Relaxed structures from a DFT study of B on O's site in ZrO2 (P21/c)

They can include metastable forms and reference structures, such as a clean host or a free molecule. Learned potentials proposed many of the starting structures, and made any amorphous part.

A periodic cell (BO47Zr24, charge +4, atomic moments summing to 0.5 μB), relaxed in r2SCAN:
72
Lattice="6.0144 -5.2253 -5.2696 6.0144 5.2253 -5.2696 3.4302 0 10.5104" pbc="T T T"
O 8.538 0.939 -7.143
Zr 10.25 -0.166 -6.845
Zr 7.319 -2.704 -6.374
Zr 7.34 2.416 -6.384
O 9.024 -1.603 -5.923
O 10.905 1.303 -5.394
O 11.515 -1.194 -5.285
O 6.253 -1.216 -5.159
O 6.221 3.972 -5.173
O 8.092 1.718 -4.446
Zr 10.071 -2.316 -4.305
Zr 9.797 2.858 -4.184
O 8.122 -3.179 -3.9
Zr 6.82 0.269 -3.767
Zr 12.141 0.298 -3.798
O 10.502 1.373 -2.761
O 5.365 -3.866 -2.73
O 10.975 -1.269 -2.676
O 5.348 1.393 -2.743
O 5.782 -1.299 -2.554
O 5.844 3.933 -2.576
B 8.57 -3.242 -2.464
O 12.891 0.963 -1.93
O 7.771 -4.295 -1.824
O 7.663 0.742 -1.834
O 8.38 -2.037 -1.67
O 2.519 0.975 -1.725
Zr 14.564 -0.189 -1.559
Zr 9.479 -0.113 -1.589
Zr 4.199 -0.177 -1.536
Zr 6.542 2.4 -1.161
Zr 6.324 -2.75 -1.144
O 8.274 3.435 -0.892
O 3.048 -1.709 -0.805
O 4.906 1.315 -0.074
O 10.099 1.286 -0.132
O 10.408 -1.287 0.045
O 5.402 -1.247 0.051
O 7.253 -3.342 0.682
O 12.47 1.684 0.734
O 7.218 1.799 0.776
Zr 9.028 -2.48 1.137
Zr 8.973 2.837 1.097
Zr 0.875 0.15 1.515
Zr 6.152 0.177 1.46
Zr 11.196 0.247 1.495
O 7.848 -0.816 1.639
O 7.836 4.423 1.748
O 2.648 -0.818 1.797
O 12.868 -0.927 1.852
O 9.648 -3.835 2.544
O 9.615 1.362 2.489
O 4.991 -1.297 2.704
O 10.081 -1.314 2.739
O 4.049 1.557 2.687
O 10.111 3.911 2.738
O 6.661 0.89 3.354
Zr 8.503 -0.146 3.7
Zr 3.489 -0.321 3.795
Zr 5.671 -2.824 4.145
Zr 5.592 2.451 4.196
O 7.378 -1.692 4.411
O 7.283 3.571 4.434
O 9.153 1.303 5.106
O 9.356 -3.916 5.165
O 4.033 1.228 5.214
O 4.576 -1.29 5.383
O 6.361 1.75 6.038
Zr 8.109 -2.362 6.338
Zr 8.078 2.861 6.329
Zr 5.193 0.22 6.81
O 6.902 -0.855 7.084

A periodic cell (BO47Zr24, charge +4, net moment 1 μB), relaxed in HSE06:
72
Lattice="6.0144 -5.2253 -5.2696 6.0144 5.2253 -5.2696 3.4302 0 10.5104" pbc="T T T"
O 8.616 0.929 -7.158
Zr 10.263 -0.254 -6.815
Zr 7.341 2.356 -6.382
Zr 7.352 -2.832 -6.339
O 9.051 -1.752 -6.053
O 10.957 1.253 -5.368
O 11.352 -1.317 -5.189
O 6.24 -1.299 -5.139
O 6.212 3.929 -5.139
O 8.11 1.666 -4.523
O 8.107 -3.598 -4.377
Zr 9.775 -2.436 -4.175
Zr 9.813 2.779 -4.21
Zr 11.913 0.136 -3.782
Zr 6.914 0.195 -3.752
O 8.622 -0.917 -3.429
O 5.298 1.308 -2.782
O 10.487 1.307 -2.769
O 5.515 -3.923 -2.72
O 10.978 -1.361 -2.586
O 5.775 -1.361 -2.535
O 5.817 3.827 -2.523
O 12.848 0.74 -1.966
O 2.508 0.871 -1.854
O 7.664 0.902 -1.834
Zr 4.208 -0.253 -1.551
Zr 9.358 -0.243 -1.555
Zr 14.613 -0.126 -1.505
O 7.7 -4.653 -1.258
Zr 6.456 -2.761 -1.117
Zr 6.393 2.334 -1.137
O 8.217 -1.778 -0.826
O 2.989 -1.688 -0.749
O 4.927 1.216 -0.118
O 10.086 1.237 -0.134
O 5.4 -1.326 0.059
O 10.563 -1.321 0.068
B 8.137 -4.589 0.162
O 12.467 1.643 0.692
O 7.347 -3.545 0.802
O 7.243 1.852 0.773
Zr 9.046 2.728 1.017
O 7.942 4.65 0.971
Zr 9.068 -2.287 1.155
Zr 0.872 0.087 1.518
Zr 6.116 0.211 1.471
Zr 11.262 0.206 1.506
O 12.955 -0.937 1.788
O 7.832 -0.836 1.755
O 2.577 -1.002 1.982
O 9.685 1.332 2.485
O 9.632 -3.839 2.574
O 5.057 -1.412 2.623
O 4.486 1.294 2.558
O 10.144 -1.322 2.748
O 9.966 3.898 2.675
O 6.803 0.838 3.385
Zr 3.621 -0.298 3.595
Zr 8.54 -0.224 3.723
Zr 5.695 -2.913 4.105
Zr 5.733 2.445 4.088
O 7.41 3.447 4.285
O 7.394 -1.798 4.394
O 9.193 1.25 5.113
O 9.227 -4.001 5.164
O 4.524 -1.343 5.225
O 3.617 1.054 5.32
O 6.238 1.711 5.965
Zr 8.116 -2.419 6.338
Zr 8.072 2.762 6.327
Zr 5.163 0.166 6.834
O 6.843 -0.965 7.077

A periodic cell (BO47Zr24, charge +2, net moment 1 μB), relaxed in HSE06:
72
Lattice="6.0144 -5.2253 -5.2696 6.0144 5.2253 -5.2696 3.4302 0 10.5104" pbc="T T T"
O 8.567 0.901 -7.107
Zr 10.262 -0.171 -6.745
Zr 7.36 -2.796 -6.404
Zr 7.359 2.393 -6.364
O 9.081 -1.712 -6.077
O 10.846 1.313 -5.361
O 6.255 -1.251 -5.158
O 11.349 -1.309 -5.114
O 6.218 3.95 -5.133
O 8.081 1.773 -4.455
O 8.096 -3.45 -4.437
Zr 9.797 -2.345 -4.152
Zr 9.833 2.827 -4.173
Zr 12.085 0.222 -3.783
Zr 6.913 0.244 -3.74
O 8.636 -0.822 -3.458
O 5.498 -3.838 -2.771
O 10.505 1.348 -2.751
O 5.354 1.474 -2.75
O 5.798 -1.291 -2.525
O 10.951 -1.328 -2.529
O 6.142 4.129 -2.264
O 2.519 0.903 -1.853
O 12.841 0.879 -1.879
O 7.683 0.92 -1.816
Zr 14.549 -0.197 -1.582
Zr 4.213 -0.242 -1.545
Zr 9.406 -0.206 -1.546
B 7.106 4.88 -1.408
Zr 6.454 -2.844 -1.074
Zr 6.419 2.301 -1.058
O 8.259 -1.857 -0.927
O 3.038 -1.705 -0.796
O 7.968 3.875 -0.818
O 4.92 1.228 -0.117
O 10.072 1.29 -0.13
O 5.411 -1.3 0.084
O 10.554 -1.254 0.095
O 7.292 1.745 0.742
O 7.232 -3.448 0.799
O 12.443 1.705 0.762
Zr 8.983 -2.4 1.057
Zr 9.005 2.831 1.14
Zr 0.942 0.229 1.388
Zr 6.101 0.204 1.491
Zr 11.256 0.219 1.506
O 7.821 -0.855 1.755
O 13.085 -0.876 1.844
O 2.692 -0.804 1.8
O 7.783 4.325 1.814
O 9.645 -3.875 2.45
O 4.484 1.352 2.492
O 9.678 1.361 2.482
O 5.007 -1.345 2.716
O 10.131 -1.33 2.717
O 10.115 3.89 2.728
O 6.817 0.893 3.375
Zr 3.563 -0.177 3.654
Zr 8.539 -0.222 3.695
Zr 5.659 -2.864 4.144
Zr 5.617 2.421 4.101
O 7.353 -1.714 4.431
O 7.336 3.496 4.403
O 9.228 -3.935 5.071
O 4.06 1.267 5.094
O 9.203 1.264 5.103
O 4.454 -1.292 5.324
O 6.361 1.723 6.002
Zr 8.035 2.781 6.242
Zr 8.14 -2.369 6.332
Zr 5.184 0.211 6.772
O 6.9 -0.886 7.06

A periodic cell (BO47Zr24, net moment 1 μB), relaxed in HSE06:
72
Lattice="6.0144 -5.2253 -5.2696 6.0144 5.2253 -5.2696 3.4302 0 10.5104" pbc="T T T"
O 8.565 0.886 -7.097
Zr 10.346 -0.202 -6.794
Zr 7.363 -2.832 -6.376
B 13.301 0.027 -6.373
Zr 7.371 2.378 -6.357
O 9.061 -1.737 -6.078
O 10.785 1.313 -5.347
O 6.249 -1.269 -5.157
O 6.244 3.948 -5.168
O 11.324 -1.343 -5.149
O 8.07 -3.492 -4.408
O 8.064 1.766 -4.43
Zr 9.786 -2.37 -4.16
Zr 9.849 2.819 -4.164
Zr 12.102 0.218 -3.843
Zr 6.905 0.208 -3.739
O 8.629 -0.854 -3.437
O 5.4 -3.91 -2.781
O 5.323 1.289 -2.761
O 10.495 1.332 -2.751
O 5.781 3.779 -2.576
O 5.809 -1.385 -2.536
O 10.962 -1.34 -2.537
O 12.823 0.831 -1.85
O 2.524 0.868 -1.833
O 7.683 0.929 -1.818
Zr 14.56 -0.208 -1.569
Zr 4.259 -0.284 -1.547
Zr 9.406 -0.219 -1.543
Zr 6.383 2.341 -1.134
Zr 6.505 -2.975 -1.033
O 8.265 -1.836 -0.87
O 7.893 3.943 -0.86
O 3.038 -1.723 -0.787
O 4.912 1.235 -0.136
O 10.041 1.31 -0.144
O 5.398 -1.272 0.091
O 10.56 -1.232 0.095
O 7.273 1.79 0.728
O 12.405 1.729 0.761
O 7.151 -3.296 0.978
Zr 8.979 -2.382 1.078
Zr 9.002 2.827 1.133
Zr 0.917 0.147 1.494
Zr 6.104 0.217 1.469
Zr 11.245 0.224 1.52
O 7.859 -0.773 1.743
O 12.946 -0.877 1.799
O 2.682 -0.824 1.835
O 7.803 4.345 1.796
O 9.648 -3.885 2.467
O 4.502 1.351 2.486
O 9.656 1.367 2.496
O 5.033 -1.367 2.699
O 10.107 -1.349 2.733
O 10.122 3.878 2.72
O 6.807 0.888 3.395
Zr 8.536 -0.215 3.709
Zr 3.576 -0.141 3.674
Zr 5.658 -2.881 4.115
Zr 5.645 2.437 4.137
O 7.359 -1.734 4.408
O 7.37 3.48 4.427
O 9.203 -3.953 5.092
O 4.099 1.298 5.126
O 9.206 1.255 5.116
O 4.441 -1.28 5.321
O 6.39 1.729 6.046
Zr 8.143 -2.408 6.336
Zr 8.1 2.815 6.331
Zr 5.21 0.22 6.784
O 6.9 -0.918 7.058

A periodic cell (BO47Zr24, charge -2, net moment 1 μB), relaxed in HSE06:
72
Lattice="6.0144 -5.2253 -5.2696 6.0144 5.2253 -5.2696 3.4302 0 10.5104" pbc="T T T"
O 8.561 0.887 -7.087
Zr 10.415 -0.157 -6.809
Zr 7.38 -2.814 -6.363
Zr 7.376 2.391 -6.361
O 9.097 -1.723 -6.089
O 10.759 1.349 -5.34
O 6.254 -1.254 -5.172
O 11.399 -1.307 -5.177
O 6.228 3.959 -5.157
O 8.077 -3.444 -4.411
O 8.044 1.799 -4.391
Zr 9.838 -2.377 -4.181
Zr 9.837 2.838 -4.132
Zr 12.184 0.257 -3.907
Zr 6.913 0.199 -3.733
O 8.657 -0.851 -3.472
O 5.232 -3.837 -2.851
O 5.341 1.309 -2.768
O 10.485 1.315 -2.751
O 10.982 -1.365 -2.556
O 5.798 -1.341 -2.554
O 5.8 3.773 -2.577
O 12.832 0.822 -1.862
O 7.627 0.766 -1.783
O 2.521 0.883 -1.819
Zr 9.431 -0.241 -1.559
Zr 14.566 -0.217 -1.562
Zr 4.253 -0.224 -1.541
B 7.216 -4.862 -1.275
Zr 6.432 -2.847 -1.062
Zr 6.52 2.367 -1.118
O 8.267 -1.821 -0.861
O 8.371 3.222 -0.918
O 3.043 -1.715 -0.797
O 10.097 1.227 -0.128
O 4.916 1.273 -0.129
O 10.57 -1.269 0.093
O 5.347 -1.216 0.101
O 12.391 1.744 0.748
O 7.206 1.788 0.836
O 7.079 -3.188 1.031
Zr 8.954 -2.382 1.074
Zr 8.998 2.791 1.062
Zr 6.039 0.213 1.523
Zr 11.258 0.215 1.518
Zr 0.902 0.212 1.559
O 7.861 -0.744 1.742
O 7.856 4.374 1.737
O 12.966 -0.87 1.783
O 2.67 -0.778 1.813
O 9.639 -3.88 2.477
O 4.48 1.34 2.515
O 9.67 1.345 2.492
O 5.02 -1.395 2.7
O 10.115 -1.355 2.721
O 10.129 3.875 2.74
O 6.802 0.862 3.438
Zr 8.545 -0.206 3.688
Zr 3.359 -0.21 3.773
Zr 5.633 -2.873 4.09
Zr 5.613 2.395 4.141
O 7.37 -1.75 4.366
O 7.362 3.465 4.401
O 9.211 -3.941 5.082
O 9.211 1.26 5.108
O 4.071 1.289 5.157
O 4.541 -1.27 5.382
O 6.386 1.731 6.056
Zr 8.104 -2.38 6.305
Zr 8.113 2.817 6.326
Zr 5.183 0.218 6.772
O 6.904 -0.88 7.056

A periodic cell (BO47Zr24, charge +4, net moment 1 μB), relaxed in DD-RSH-CAM:
72
Lattice="6.0144 -5.2253 -5.2696 6.0144 5.2253 -5.2696 3.4302 0 10.5104" pbc="T T T"
O 8.624 0.927 -7.165
Zr 10.266 -0.259 -6.814
Zr 7.35 2.353 -6.388
Zr 7.354 -2.829 -6.336
O 9.045 -1.744 -6.04
O 10.965 1.25 -5.365
O 11.34 -1.321 -5.19
O 6.23 -1.302 -5.134
O 6.201 3.931 -5.135
O 8.112 1.662 -4.533
O 8.113 -3.599 -4.395
Zr 9.771 -2.434 -4.179
Zr 9.808 2.78 -4.205
Zr 11.916 0.139 -3.787
Zr 6.919 0.194 -3.756
O 8.619 -0.928 -3.419
O 5.31 1.306 -2.789
O 10.491 1.311 -2.772
O 5.538 -3.927 -2.716
O 10.978 -1.353 -2.589
O 5.758 -1.364 -2.53
O 5.81 3.825 -2.525
O 12.854 0.758 -1.976
O 2.518 0.882 -1.867
O 7.667 0.901 -1.856
Zr 4.197 -0.26 -1.552
Zr 9.355 -0.242 -1.56
Zr 14.609 -0.111 -1.505
O 7.716 -4.675 -1.226
Zr 6.451 -2.756 -1.108
Zr 6.394 2.323 -1.142
O 8.205 -1.763 -0.813
O 2.987 -1.689 -0.743
O 4.939 1.207 -0.119
O 10.098 1.237 -0.141
O 5.39 -1.338 0.06
O 10.55 -1.327 0.068
B 8.14 -4.603 0.174
O 12.472 1.632 0.683
O 7.261 1.832 0.744
O 7.356 -3.556 0.788
Zr 9.05 2.724 1.013
O 7.93 4.654 0.98
Zr 9.058 -2.29 1.151
Zr 0.873 0.084 1.506
Zr 6.12 0.211 1.478
Zr 11.27 0.206 1.508
O 12.949 -0.956 1.806
O 7.811 -0.861 1.779
O 2.582 -0.983 1.973
O 9.709 1.336 2.473
O 9.647 -3.835 2.582
O 5.049 -1.407 2.625
O 4.496 1.295 2.57
O 10.125 -1.32 2.749
O 9.952 3.908 2.672
O 6.835 0.879 3.348
Zr 3.612 -0.285 3.596
Zr 8.533 -0.227 3.719
Zr 5.692 -2.908 4.105
Zr 5.751 2.46 4.085
O 7.404 3.47 4.306
O 7.375 -1.77 4.422
O 9.207 1.251 5.102
O 9.234 -3.997 5.161
O 4.508 -1.347 5.221
O 3.595 1.032 5.352
O 6.238 1.698 5.94
Zr 8.106 -2.415 6.339
Zr 8.074 2.76 6.327
Zr 5.162 0.168 6.842
O 6.832 -0.975 7.094

A periodic cell (BO47Zr24, charge +2, net moment 1 μB), relaxed in DD-RSH-CAM:
72
Lattice="6.0144 -5.2253 -5.2696 6.0144 5.2253 -5.2696 3.4302 0 10.5104" pbc="T T T"
O 8.585 0.925 -7.136
Zr 10.251 -0.176 -6.741
Zr 7.361 -2.796 -6.405
Zr 7.369 2.39 -6.367
O 9.054 -1.68 -6.044
O 10.847 1.327 -5.374
O 6.235 -1.255 -5.143
O 11.329 -1.306 -5.106
O 6.204 3.945 -5.121
O 8.122 -3.485 -4.466
O 8.101 1.739 -4.489
Zr 9.829 2.827 -4.167
Zr 9.79 -2.343 -4.149
Zr 12.094 0.224 -3.789
Zr 6.918 0.247 -3.741
O 8.618 -0.85 -3.428
O 5.516 -3.817 -2.778
O 10.525 1.341 -2.761
O 5.38 1.488 -2.767
O 5.776 -1.272 -2.511
O 10.934 -1.335 -2.518
O 6.137 4.149 -2.244
O 2.534 0.932 -1.885
O 12.861 0.903 -1.907
O 7.704 0.943 -1.847
Zr 14.544 -0.201 -1.579
Zr 4.201 -0.242 -1.541
Zr 9.404 -0.21 -1.541
B 7.093 4.888 -1.392
Zr 6.451 -2.835 -1.072
Zr 6.434 2.298 -1.07
O 8.238 -1.814 -0.887
O 3.022 -1.681 -0.774
O 7.957 3.897 -0.815
O 4.946 1.224 -0.132
O 10.096 1.285 -0.14
O 5.394 -1.307 0.095
O 10.54 -1.26 0.109
O 7.312 1.728 0.713
O 12.462 1.675 0.736
O 7.236 -3.461 0.783
Zr 8.974 -2.397 1.058
Zr 9.005 2.825 1.149
Zr 0.941 0.228 1.385
Zr 6.109 0.205 1.488
Zr 11.267 0.217 1.503
O 7.806 -0.876 1.783
O 2.678 -0.83 1.821
O 7.769 4.299 1.836
O 13.078 -0.907 1.872
O 9.658 -3.879 2.435
O 4.497 1.342 2.481
O 9.701 1.361 2.469
O 5.004 -1.344 2.729
O 10.115 -1.326 2.733
O 10.098 3.889 2.737
O 6.837 0.923 3.342
Zr 3.567 -0.18 3.655
Zr 8.531 -0.226 3.699
Zr 5.668 -2.871 4.142
Zr 5.619 2.414 4.098
O 7.313 3.526 4.427
O 7.338 -1.691 4.46
O 9.247 -3.936 5.057
O 4.076 1.272 5.08
O 9.214 1.267 5.087
O 4.432 -1.295 5.33
O 6.378 1.685 5.968
Zr 8.026 2.776 6.233
Zr 8.133 -2.363 6.342
Zr 5.186 0.212 6.768
O 6.876 -0.912 7.088

A periodic cell (BO47Zr24, net moment 1 μB), relaxed in DD-RSH-CAM:
72
Lattice="6.0144 -5.2253 -5.2696 6.0144 5.2253 -5.2696 3.4302 0 10.5104" pbc="T T T"
O 8.584 0.914 -7.122
Zr 10.346 -0.202 -6.794
Zr 7.369 -2.83 -6.375
B 13.291 0.025 -6.39
Zr 7.378 2.376 -6.358
O 9.044 -1.707 -6.049
O 10.793 1.327 -5.352
O 6.229 3.947 -5.151
O 6.23 -1.271 -5.141
O 11.314 -1.336 -5.139
O 8.083 1.735 -4.463
O 8.091 -3.52 -4.436
Zr 9.78 -2.369 -4.161
Zr 9.845 2.819 -4.162
Zr 12.108 0.22 -3.841
Zr 6.911 0.21 -3.742
O 8.613 -0.883 -3.411
O 5.408 -3.907 -2.797
O 5.342 1.285 -2.775
O 10.516 1.324 -2.763
O 5.756 3.769 -2.568
O 5.783 -1.38 -2.525
O 10.94 -1.345 -2.522
O 2.539 0.898 -1.861
O 12.841 0.857 -1.876
O 7.694 0.95 -1.849
Zr 14.554 -0.209 -1.568
Zr 4.251 -0.281 -1.547
Zr 9.397 -0.217 -1.542
Zr 6.394 2.342 -1.142
Zr 6.507 -2.974 -1.034
O 7.886 3.958 -0.853
O 8.249 -1.799 -0.836
O 3.023 -1.697 -0.763
O 4.937 1.24 -0.153
O 10.064 1.31 -0.156
O 5.377 -1.269 0.103
O 10.544 -1.233 0.109
O 12.424 1.698 0.734
O 7.293 1.773 0.7
O 7.162 -3.317 0.958
Zr 8.972 -2.375 1.08
Zr 9 2.827 1.136
Zr 0.929 0.148 1.5
Zr 6.113 0.225 1.463
Zr 11.254 0.224 1.521
O 12.926 -0.905 1.828
O 7.838 -0.798 1.775
O 7.785 4.314 1.821
O 2.672 -0.858 1.858
O 9.665 -3.886 2.453
O 4.514 1.337 2.477
O 9.674 1.369 2.48
O 5.028 -1.368 2.71
O 10.089 -1.345 2.748
O 10.103 3.88 2.732
O 6.827 0.921 3.364
Zr 8.529 -0.218 3.712
Zr 3.578 -0.15 3.675
Zr 5.666 -2.887 4.114
Zr 5.656 2.436 4.137
O 7.338 -1.705 4.439
O 7.35 3.516 4.459
O 9.219 -3.95 5.076
O 4.12 1.3 5.11
O 9.222 1.258 5.101
O 4.422 -1.278 5.332
O 6.41 1.698 6.017
Zr 8.134 -2.405 6.338
Zr 8.093 2.817 6.335
Zr 5.216 0.226 6.786
O 6.877 -0.946 7.089

A periodic cell (BO47Zr24, charge -2, net moment 1 μB), relaxed in DD-RSH-CAM:
72
Lattice="6.0144 -5.2253 -5.2696 6.0144 5.2253 -5.2696 3.4302 0 10.5104" pbc="T T T"
O 8.576 0.912 -7.113
Zr 10.412 -0.16 -6.812
Zr 7.385 -2.814 -6.364
Zr 7.38 2.388 -6.365
O 9.083 -1.697 -6.061
O 10.774 1.359 -5.352
O 6.236 -1.259 -5.155
O 11.387 -1.298 -5.165
O 6.211 3.955 -5.144
O 8.098 -3.475 -4.441
O 8.063 1.767 -4.425
Zr 9.835 -2.373 -4.183
Zr 9.833 2.835 -4.137
Zr 12.19 0.262 -3.904
Zr 6.918 0.201 -3.736
O 8.639 -0.882 -3.445
O 5.24 -3.843 -2.87
O 5.356 1.302 -2.784
O 10.505 1.309 -2.765
O 5.782 3.771 -2.565
O 10.956 -1.37 -2.537
O 5.779 -1.335 -2.539
O 12.847 0.844 -1.885
O 7.644 0.799 -1.818
O 2.537 0.912 -1.847
Zr 9.424 -0.24 -1.56
Zr 14.561 -0.22 -1.562
Zr 4.243 -0.224 -1.542
B 7.235 -4.842 -1.291
Zr 6.436 -2.839 -1.057
Zr 6.523 2.364 -1.12
O 8.355 3.245 -0.892
O 8.252 -1.778 -0.826
O 3.027 -1.693 -0.778
O 10.112 1.232 -0.144
O 4.932 1.276 -0.145
O 10.555 -1.27 0.106
O 5.325 -1.211 0.114
O 12.407 1.716 0.723
O 7.221 1.753 0.807
O 7.089 -3.2 1.015
Zr 8.951 -2.373 1.079
Zr 8.987 2.793 1.06
Zr 6.046 0.217 1.522
Zr 11.262 0.219 1.517
Zr 0.916 0.211 1.558
O 12.945 -0.895 1.81
O 2.665 -0.813 1.833
O 7.843 -0.771 1.777
O 7.835 4.349 1.76
O 9.656 -3.883 2.461
O 4.499 1.333 2.503
O 9.683 1.343 2.476
O 5.012 -1.402 2.707
O 10.101 -1.351 2.738
O 10.11 3.877 2.753
O 6.818 0.89 3.415
Zr 8.539 -0.209 3.693
Zr 3.367 -0.22 3.774
Zr 5.642 -2.882 4.089
Zr 5.624 2.395 4.14
O 7.35 -1.723 4.397
O 7.345 3.496 4.432
O 9.228 -3.938 5.065
O 4.092 1.292 5.141
O 9.226 1.263 5.093
O 4.525 -1.269 5.395
O 6.404 1.704 6.029
Zr 8.095 -2.38 6.31
Zr 8.107 2.822 6.332
Zr 5.19 0.223 6.773
O 6.883 -0.907 7.084

A periodic cell (BO47Zr24, charge +4, net moment 1 μB), relaxed in HSE06:
72
Lattice="6.0144 -5.2253 -5.2696 6.0144 5.2253 -5.2696 3.4302 0 10.5104" pbc="T T T"
O 8.541 0.947 -7.156
Zr 10.244 -0.166 -6.842
Zr 7.319 -2.702 -6.381
Zr 7.345 2.415 -6.383
O 9.024 -1.612 -5.923
O 10.914 1.303 -5.396
O 11.503 -1.2 -5.279
O 6.247 -1.215 -5.155
O 6.207 3.973 -5.168
O 8.094 1.713 -4.465
Zr 10.062 -2.314 -4.305
Zr 9.789 2.856 -4.186
O 8.128 -3.181 -3.881
Zr 6.826 0.276 -3.767
Zr 12.141 0.297 -3.794
O 10.517 1.376 -2.766
O 5.375 -3.863 -2.73
O 10.967 -1.27 -2.673
O 5.36 1.397 -2.749
O 5.832 3.939 -2.571
B 8.569 -3.246 -2.464
O 5.769 -1.299 -2.549
O 7.675 0.761 -1.857
O 12.897 0.972 -1.938
O 7.777 -4.291 -1.829
O 8.372 -2.039 -1.654
O 2.526 0.984 -1.739
Zr 14.559 -0.191 -1.562
Zr 9.477 -0.112 -1.61
Zr 4.193 -0.176 -1.538
Zr 6.546 2.401 -1.158
Zr 6.326 -2.752 -1.14
O 8.262 3.45 -0.875
O 3.04 -1.697 -0.791
O 4.916 1.319 -0.071
O 10.115 1.282 -0.143
O 10.397 -1.288 0.043
O 5.393 -1.251 0.053
O 7.263 -3.355 0.674
O 12.475 1.686 0.725
O 7.236 1.774 0.753
Zr 9.028 -2.487 1.135
Zr 8.97 2.84 1.091
Zr 0.872 0.146 1.521
Zr 6.165 0.168 1.458
Zr 11.203 0.253 1.495
O 7.838 -0.836 1.657
O 2.633 -0.836 1.813
O 7.822 4.407 1.768
O 12.865 -0.926 1.861
O 9.659 -3.836 2.535
O 9.625 1.363 2.479
O 4.979 -1.293 2.708
O 10.072 -1.317 2.743
O 4.046 1.561 2.694
O 10.1 3.911 2.743
O 6.669 0.904 3.334
Zr 8.503 -0.145 3.698
Zr 3.483 -0.323 3.793
Zr 5.678 -2.822 4.148
Zr 5.596 2.447 4.206
O 7.372 -1.676 4.426
O 7.277 3.577 4.446
O 9.161 1.304 5.101
O 9.375 -3.913 5.163
O 4.049 1.226 5.215
O 4.56 -1.29 5.385
O 6.368 1.742 6.028
Zr 8.109 -2.357 6.334
Zr 8.07 2.867 6.327
Zr 5.198 0.218 6.811
O 6.897 -0.862 7.097

A periodic cell (BO47Zr24, charge +4, net moment 1 μB), relaxed in DD-RSH-CAM:
72
Lattice="6.0144 -5.2253 -5.2696 6.0144 5.2253 -5.2696 3.4302 0 10.5104" pbc="T T T"
O 8.546 0.952 -7.164
Zr 10.242 -0.167 -6.835
Zr 7.317 -2.698 -6.389
Zr 7.349 2.417 -6.387
O 9.029 -1.63 -5.927
O 10.922 1.303 -5.4
O 11.494 -1.206 -5.274
O 6.242 -1.212 -5.154
O 6.19 3.976 -5.162
O 8.095 1.714 -4.485
Zr 10.059 -2.324 -4.302
Zr 9.784 2.855 -4.189
O 8.144 -3.167 -3.859
Zr 6.822 0.289 -3.771
Zr 12.136 0.293 -3.796
O 10.528 1.375 -2.771
O 5.382 -3.86 -2.729
O 10.954 -1.266 -2.675
O 5.37 1.404 -2.749
O 5.822 3.952 -2.569
B 8.572 -3.237 -2.457
O 5.757 -1.294 -2.548
O 7.689 0.78 -1.884
O 12.906 0.98 -1.95
O 7.784 -4.282 -1.841
O 2.53 0.99 -1.758
O 8.361 -2.044 -1.649
Zr 14.555 -0.198 -1.56
Zr 9.478 -0.113 -1.618
Zr 4.187 -0.178 -1.542
Zr 6.549 2.403 -1.155
Zr 6.329 -2.754 -1.144
O 8.245 3.473 -0.852
O 3.035 -1.685 -0.779
O 10.138 1.276 -0.157
O 4.926 1.318 -0.063
O 10.385 -1.294 0.044
O 5.389 -1.258 0.051
O 7.27 -3.371 0.663
O 7.265 1.738 0.72
O 12.484 1.686 0.714
Zr 9.025 -2.497 1.132
Zr 8.967 2.843 1.09
Zr 0.869 0.144 1.531
Zr 6.18 0.153 1.452
Zr 11.21 0.261 1.496
O 7.832 -0.858 1.677
O 2.621 -0.851 1.828
O 7.805 4.382 1.794
O 12.86 -0.927 1.869
O 9.666 -3.839 2.529
O 9.635 1.361 2.47
O 4.967 -1.286 2.709
O 10.063 -1.32 2.745
O 4.028 1.579 2.718
O 10.091 3.915 2.748
O 6.672 0.916 3.31
Zr 8.507 -0.148 3.699
Zr 3.476 -0.32 3.79
Zr 5.687 -2.82 4.147
Zr 5.591 2.442 4.212
O 7.365 -1.66 4.442
O 7.263 3.586 4.465
O 9.171 1.308 5.09
O 9.397 -3.91 5.165
O 4.061 1.222 5.223
O 4.543 -1.294 5.386
O 6.378 1.733 6.014
Zr 8.112 -2.35 6.334
Zr 8.064 2.872 6.33
Zr 5.2 0.212 6.812
O 6.89 -0.87 7.11

A periodic cell (BO47Zr24, charge +5), relaxed in HSE06:
72
Lattice="6.0144 -5.2253 -5.2696 6.0144 5.2253 -5.2696 3.4302 0 10.5104" pbc="T T T"
O 8.612 0.971 -7.153
Zr 10.24 -0.213 -6.814
Zr 7.324 -2.802 -6.385
Zr 7.336 2.399 -6.392
O 9.026 -1.703 -6.064
O 10.843 1.389 -5.295
O 6.223 -1.271 -5.158
O 11.334 -1.212 -5.175
O 6.19 3.958 -5.223
O 8.038 1.786 -4.466
O 8.064 -3.531 -4.423
Zr 9.733 -2.389 -4.198
Zr 9.709 2.898 -4.178
Zr 6.873 0.244 -3.77
Zr 11.694 0.243 -3.662
O 8.589 -0.851 -3.424
O 5.297 1.368 -2.782
O 5.62 -3.908 -2.657
O 10.333 1.393 -2.684
O 5.829 3.899 -2.561
O 5.735 -1.305 -2.541
O 10.886 -1.298 -2.529
O 12.845 1.006 -2.113
O 2.478 0.933 -1.891
O 7.621 0.951 -1.821
Zr 4.163 -0.153 -1.567
Zr 14.53 -0.153 -1.612
Zr 9.261 -0.224 -1.512
Zr 6.373 2.42 -1.161
Zr 6.287 -2.64 -1.082
O 8.127 -1.875 -0.824
O 2.955 -1.604 -0.724
O 8.041 4.12 -0.699
O 4.923 1.325 -0.161
O 10.069 1.257 -0.111
O 10.481 -1.293 0.089
O 5.344 -1.225 0.069
O 7.359 -4.173 0.239
B 7.763 4.97 0.334
O 12.477 1.625 0.685
O 7.309 1.818 0.688
Zr 9.05 -2.4 1.065
Zr 9.094 2.683 1.11
Zr 0.827 0.123 1.377
Zr 6.151 0.282 1.434
Zr 11.255 0.181 1.504
O 7.756 4.403 1.599
O 7.754 -0.977 1.736
O 12.939 -0.915 1.831
O 2.57 -0.782 2.005
O 9.598 -3.895 2.422
O 9.677 1.303 2.487
O 4.509 1.353 2.459
O 5.046 -1.357 2.663
O 10.097 -1.355 2.706
O 10.009 3.872 2.682
O 6.838 0.913 3.319
Zr 3.727 -0.208 3.618
Zr 8.525 -0.234 3.701
Zr 5.66 2.426 4.109
Zr 5.666 -2.861 4.156
O 7.295 3.593 4.363
O 7.32 -1.688 4.473
O 9.174 -3.963 5.076
O 4.084 1.241 5.082
O 9.191 1.271 5.08
O 4.517 -1.338 5.3
O 6.387 1.716 5.971
Zr 8.099 -2.376 6.317
Zr 8.077 2.813 6.296
Zr 5.204 0.214 6.746
O 6.839 -0.95 7.098
